Relaxed structures: TiRuO4

The amount of N in TiRuO4 was varied, by putting it in place of one O atom (next to 2 Ru and 1 Ti) in cells of 24, 12 and 6 atoms. In each cell the atoms and the lattice relaxed.

N substituting for O (next to 2 Ru and 1 Ti) in TiRuO4 (Cmmm), 12.5% N, relaxed in PBE:
12
Lattice="-3.4148 3.2785 -2.9865 3.4148 -3.2785 -2.9865 -3.4148 -3.2785 -2.9865" pbc="T T T"
O -2.087 -3.279 -7.466
O -3.386 -1.249 -5.937
O -2.02 -3.279 -4.48
Ti -0.069 -3.279 -4.48
Ti -3.678 0 -4.48
N -0.966 0 -4.48
Ru 3.343 -3.279 -3.029
O 0.028 -2.029 -2.951
O -3.386 -1.249 -3.022
O -3.386 1.249 -3.022
Ru -0.072 0 -2.944
O -1.394 0 -1.493

N substituting for O (next to 2 Ru and 1 Ti) in TiRuO4 (Cmmm), 25% N, relaxed in PBE:
6
Lattice="0 0 2.9859 3.4771 -3.2813 0 3.4771 3.2813 0" pbc="T T T"
O 3.53 -1.242 0
Ru 6.827 0 0
O 3.53 1.242 0
O 1.413 0 1.493
Ti 3.23 0 1.493
N 5.811 0 1.493
